Relaxed structures: V7Al

In V7Al, one Al atom in 4 was replaced by Ga, Ge or Tl. All runs used one cell of 32 atoms, in which the atoms and the lattice relaxed.

V7Al (R-3m), relaxed in r2SCAN+SOC:
{"group": "R-3m", "cell": {"a": 8.518, "c": 10.324}, "sites": [["Al", "6c", 0, 0, 0.3716], ["V", "6c", 0, 0, 0.1198], ["V", "18h", 0.0056, 0.5028, 0.8724], ["V", "18h", 0.0068, 0.5034, 0.6245]]}

V7Al (R-3m), relaxed in HSE06:
{"group": "R-3m", "cell": {"a": 8.524, "c": 10.168}, "sites": [["Al", "6c", 0, 0, 0.3708], ["V", "6c", 0, 0, 0.1177], ["V", "18h", 0.0043, 0.5021, 0.8714], ["V", "18h", 0.0078, 0.5039, 0.6246]]}

V7Al (R-3m), relaxed in HISS:
{"group": "R-3m", "cell": {"a": 8.518, "c": 10.097}, "sites": [["Al", "6c", 0, 0, 0.3724], ["V", "6c", 0, 0, 0.1194], ["V", "18h", 0.0047, 0.5024, 0.8722], ["V", "18h", 0.0077, 0.5038, 0.6248]]}

Ga substituting for Al in V7Al (R-3m), 1 in 4, relaxed in r2SCAN:
{"group": "R3m", "cell": {"a": 8.511, "c": 20.641}, "sites": [["Al", "3a", 0, 0, 0.314], ["Al", "3a", 0, 0, 0.6858], ["Al", "3a", 0, 0, 0.8141], ["Ga", "3a", 0, 0, 0.1857], ["V", "3a", 0, 0, 0.0599], ["V", "3a", 0, 0, 0.4402], ["V", "3a", 0, 0, 0.56], ["V", "3a", 0, 0, 0.9397], ["V", "9b", 0.0049, 0.5024, 0.5639], ["V", "9b", 0.0053, 0.5027, 0.0639], ["V", "9b", 0.006, 0.503, 0.1877], ["V", "9b", 0.0073, 0.5036, 0.6877], ["V", "9b", 0.1691, 0.3383, 0.7694], ["V", "9b", 0.1698, 0.3395, 0.2698], ["V", "9b", 0.1699, 0.3398, 0.6456], ["V", "9b", 0.1702, 0.3405, 0.1457]]}

Ga substituting for Al in V7Al (R-3m), 1 in 4, relaxed in PBEsol:
{"group": "R3m", "cell": {"a": 8.431, "c": 20.576}, "sites": [["Al", "3a", 0, 0, 0.314], ["Al", "3a", 0, 0, 0.6857], ["Al", "3a", 0, 0, 0.8142], ["Ga", "3a", 0, 0, 0.1856], ["V", "3a", 0, 0, 0.0601], ["V", "3a", 0, 0, 0.4398], ["V", "3a", 0, 0, 0.5602], ["V", "3a", 0, 0, 0.9396], ["V", "9b", 0.0054, 0.5027, 0.564], ["V", "9b", 0.0061, 0.5031, 0.0639], ["V", "9b", 0.0062, 0.5031, 0.1878], ["V", "9b", 0.007, 0.5035, 0.6878], ["V", "9b", 0.1695, 0.3391, 0.7694], ["V", "9b", 0.17, 0.34, 0.6455], ["V", "9b", 0.1701, 0.3401, 0.1456], ["V", "9b", 0.1701, 0.3402, 0.2697]]}

Ga substituting for Al in V7Al (R-3m), 1 in 4, relaxed in r2SCAN+SOC:
{"group": "R3m", "cell": {"a": 8.511, "c": 20.642}, "sites": [["Al", "3a", 0, 0, 0.314], ["Al", "3a", 0, 0, 0.6858], ["Al", "3a", 0, 0, 0.8141], ["Ga", "3a", 0, 0, 0.1857], ["V", "3a", 0, 0, 0.0599], ["V", "3a", 0, 0, 0.4402], ["V", "3a", 0, 0, 0.56], ["V", "3a", 0, 0, 0.9397], ["V", "9b", 0.0049, 0.5024, 0.5639], ["V", "9b", 0.0053, 0.5026, 0.0639], ["V", "9b", 0.006, 0.503, 0.1877], ["V", "9b", 0.0073, 0.5036, 0.6877], ["V", "9b", 0.1691, 0.3383, 0.7694], ["V", "9b", 0.1698, 0.3395, 0.2698], ["V", "9b", 0.1699, 0.3398, 0.6456], ["V", "9b", 0.1702, 0.3404, 0.1457]]}

Ga substituting for Al in V7Al (R-3m), 1 in 4, relaxed in HSE06:
{"group": "R3m", "cell": {"a": 8.52, "c": 20.322}, "sites": [["Al", "3a", 0, 0, 0.3149], ["Al", "3a", 0, 0, 0.6853], ["Al", "3a", 0, 0, 0.8142], ["Ga", "3a", 0, 0, 0.1851], ["V", "3a", 0, 0, 0.0582], ["V", "3a", 0, 0, 0.442], ["V", "3a", 0, 0, 0.5594], ["V", "3a", 0, 0, 0.9401], ["V", "9b", 0.0033, 0.5016, 0.0644], ["V", "9b", 0.0042, 0.5021, 0.5647], ["V", "9b", 0.0061, 0.503, 0.1875], ["V", "9b", 0.0095, 0.5048, 0.6878], ["V", "9b", 0.1684, 0.3368, 0.7689], ["V", "9b", 0.1692, 0.3384, 0.2691], ["V", "9b", 0.1699, 0.3399, 0.6458], ["V", "9b", 0.1715, 0.3429, 0.1454]]}

Ge substituting for Al in V7Al (R-3m), 1 in 4, relaxed in r2SCAN:
{"group": "R3m", "cell": {"a": 8.494, "c": 20.707}, "sites": [["Al", "3a", 0, 0, 0.315], ["Al", "3a", 0, 0, 0.686], ["Al", "3a", 0, 0, 0.8139], ["Ge", "3a", 0, 0, 0.1844], ["V", "3a", 0, 0, 0.0597], ["V", "3a", 0, 0, 0.4404], ["V", "3a", 0, 0, 0.5604], ["V", "3a", 0, 0, 0.9393], ["V", "9b", 0.0033, 0.5016, 0.5637], ["V", "9b", 0.0057, 0.5028, 0.1876], ["V", "9b", 0.0057, 0.5028, 0.0639], ["V", "9b", 0.0067, 0.5034, 0.6873], ["V", "9b", 0.1693, 0.3386, 0.7694], ["V", "9b", 0.1695, 0.3391, 0.146], ["V", "9b", 0.1696, 0.3392, 0.2702], ["V", "9b", 0.1698, 0.3396, 0.6455]]}

Ge substituting for Al in V7Al (R-3m), 1 in 4, relaxed in PBEsol:
{"group": "R3m", "cell": {"a": 8.417, "c": 20.63}, "sites": [["Al", "3a", 0, 0, 0.3148], ["Al", "3a", 0, 0, 0.6861], ["Al", "3a", 0, 0, 0.8142], ["Ge", "3a", 0, 0, 0.1842], ["V", "3a", 0, 0, 0.0599], ["V", "3a", 0, 0, 0.44], ["V", "3a", 0, 0, 0.5607], ["V", "3a", 0, 0, 0.9393], ["V", "9b", 0.0036, 0.5018, 0.5637], ["V", "9b", 0.006, 0.503, 0.1877], ["V", "9b", 0.0065, 0.5033, 0.0639], ["V", "9b", 0.0066, 0.5033, 0.6875], ["V", "9b", 0.1695, 0.339, 0.146], ["V", "9b", 0.1697, 0.3393, 0.7694], ["V", "9b", 0.1699, 0.3397, 0.6454], ["V", "9b", 0.17, 0.3401, 0.2701]]}

Ge substituting for Al in V7Al (R-3m), 1 in 4, relaxed in r2SCAN+SOC:
{"group": "R3m", "cell": {"a": 8.494, "c": 20.709}, "sites": [["Al", "3a", 0, 0, 0.315], ["Al", "3a", 0, 0, 0.686], ["Al", "3a", 0, 0, 0.8139], ["Ge", "3a", 0, 0, 0.1844], ["V", "3a", 0, 0, 0.0597], ["V", "3a", 0, 0, 0.4404], ["V", "3a", 0, 0, 0.5604], ["V", "3a", 0, 0, 0.9393], ["V", "9b", 0.0032, 0.5016, 0.5637], ["V", "9b", 0.0056, 0.5028, 0.1876], ["V", "9b", 0.0057, 0.5029, 0.0639], ["V", "9b", 0.0068, 0.5034, 0.6873], ["V", "9b", 0.1693, 0.3386, 0.7694], ["V", "9b", 0.1696, 0.3391, 0.146], ["V", "9b", 0.1696, 0.3392, 0.2702], ["V", "9b", 0.1698, 0.3396, 0.6455]]}

Ge substituting for Al in V7Al (R-3m), 1 in 4, relaxed in HSE06:
{"group": "R3m", "cell": {"a": 8.495, "c": 20.429}, "sites": [["Al", "3a", 0, 0, 0.3159], ["Al", "3a", 0, 0, 0.6854], ["Al", "3a", 0, 0, 0.8138], ["Ge", "3a", 0, 0, 0.1843], ["V", "3a", 0, 0, 0.0587], ["V", "3a", 0, 0, 0.4419], ["V", "3a", 0, 0, 0.5596], ["V", "3a", 0, 0, 0.9397], ["V", "9b", 0.0028, 0.5014, 0.564], ["V", "9b", 0.0044, 0.5022, 0.0642], ["V", "9b", 0.0058, 0.5029, 0.1874], ["V", "9b", 0.0083, 0.5042, 0.6873], ["V", "9b", 0.1689, 0.3378, 0.7692], ["V", "9b", 0.1689, 0.3378, 0.2698], ["V", "9b", 0.1701, 0.3402, 0.6456], ["V", "9b", 0.1702, 0.3403, 0.146]]}

Ge substituting for Al in V7Al (R-3m), 1 in 4, relaxed in HISS:
{"group": "R3m", "cell": {"a": 8.486, "c": 20.291}, "sites": [["Al", "3a", 0, 0, 0.3154], ["Al", "3a", 0, 0, 0.6861], ["Al", "3a", 0, 0, 0.8131], ["Ge", "3a", 0, 0, 0.185], ["V", "3a", 0, 0, 0.0588], ["V", "3a", 0, 0, 0.442], ["V", "3a", 0, 0, 0.5606], ["V", "3a", 0, 0, 0.939], ["V", "9b", 0.0035, 0.5018, 0.5636], ["V", "9b", 0.0041, 0.502, 0.064], ["V", "9b", 0.0056, 0.5028, 0.1871], ["V", "9b", 0.0089, 0.5044, 0.6873], ["V", "9b", 0.1689, 0.3378, 0.7695], ["V", "9b", 0.1689, 0.3379, 0.2701], ["V", "9b", 0.1698, 0.3397, 0.6456], ["V", "9b", 0.1702, 0.3405, 0.146]]}

Tl substituting for Al in V7Al (R-3m), 1 in 4, relaxed in r2SCAN:
{"group": "R3m", "cell": {"a": 8.555, "c": 20.766}, "sites": [["Al", "3a", 0, 0, 0.3177], ["Al", "3a", 0, 0, 0.6866], ["Al", "3a", 0, 0, 0.8145], ["Tl", "3a", 0, 0, 0.1859], ["V", "3a", 0, 0, 0.056], ["V", "3a", 0, 0, 0.4411], ["V", "3a", 0, 0, 0.5615], ["V", "3a", 0, 0, 0.9392], ["V", "9b", 0.0042, 0.5021, 0.0638], ["V", "9b", 0.0049, 0.5024, 0.1875], ["V", "9b", 0.0092, 0.5046, 0.6884], ["V", "9b", 0.014, 0.507, 0.5649], ["V", "9b", 0.1674, 0.3347, 0.7678], ["V", "9b", 0.1684, 0.3369, 0.6459], ["V", "9b", 0.1706, 0.3412, 0.2701], ["V", "9b", 0.1754, 0.3509, 0.1441]]}

Tl substituting for Al in V7Al (R-3m), 1 in 4, relaxed in PBEsol:
{"group": "R3m", "cell": {"a": 8.48, "c": 20.678}, "sites": [["Al", "3a", 0, 0, 0.3177], ["Al", "3a", 0, 0, 0.6864], ["Al", "3a", 0, 0, 0.8146], ["Tl", "3a", 0, 0, 0.1862], ["V", "3a", 0, 0, 0.0564], ["V", "3a", 0, 0, 0.4406], ["V", "3a", 0, 0, 0.5614], ["V", "3a", 0, 0, 0.9394], ["V", "9b", 0.005, 0.5025, 0.0638], ["V", "9b", 0.0052, 0.5026, 0.1877], ["V", "9b", 0.0087, 0.5043, 0.6883], ["V", "9b", 0.0148, 0.5074, 0.5649], ["V", "9b", 0.1676, 0.3353, 0.7678], ["V", "9b", 0.1686, 0.3373, 0.6459], ["V", "9b", 0.1708, 0.3417, 0.2701], ["V", "9b", 0.1752, 0.3504, 0.144]]}

Tl substituting for Al in V7Al (R-3m), 1 in 4, relaxed in r2SCAN+SOC:
{"group": "R3m", "cell": {"a": 8.553, "c": 20.764}, "sites": [["Al", "3a", 0, 0, 0.3176], ["Al", "3a", 0, 0, 0.6865], ["Al", "3a", 0, 0, 0.8144], ["Tl", "3a", 0, 0, 0.1859], ["V", "3a", 0, 0, 0.0561], ["V", "3a", 0, 0, 0.4411], ["V", "3a", 0, 0, 0.5614], ["V", "3a", 0, 0, 0.9392], ["V", "9b", 0.0042, 0.5021, 0.0638], ["V", "9b", 0.0049, 0.5024, 0.1875], ["V", "9b", 0.0092, 0.5046, 0.6884], ["V", "9b", 0.0137, 0.5068, 0.5649], ["V", "9b", 0.1675, 0.3349, 0.7679], ["V", "9b", 0.1685, 0.337, 0.6459], ["V", "9b", 0.1706, 0.3411, 0.2701], ["V", "9b", 0.1753, 0.3506, 0.1442]]}

Tl substituting for Al in V7Al (R-3m), 1 in 4, relaxed in HSE06:
{"group": "R3m", "cell": {"a": 8.564, "c": 20.448}, "sites": [["Al", "3a", 0, 0, 0.3185], ["Al", "3a", 0, 0, 0.6861], ["Al", "3a", 0, 0, 0.8143], ["Tl", "3a", 0, 0, 0.1856], ["V", "3a", 0, 0, 0.0548], ["V", "3a", 0, 0, 0.443], ["V", "3a", 0, 0, 0.5609], ["V", "3a", 0, 0, 0.9388], ["V", "9b", 0.0022, 0.5011, 0.0641], ["V", "9b", 0.0049, 0.5025, 0.1869], ["V", "9b", 0.0114, 0.5057, 0.6885], ["V", "9b", 0.0127, 0.5063, 0.5656], ["V", "9b", 0.1669, 0.3337, 0.7675], ["V", "9b", 0.1684, 0.3368, 0.6461], ["V", "9b", 0.1705, 0.3411, 0.2697], ["V", "9b", 0.1759, 0.3518, 0.1442]]}
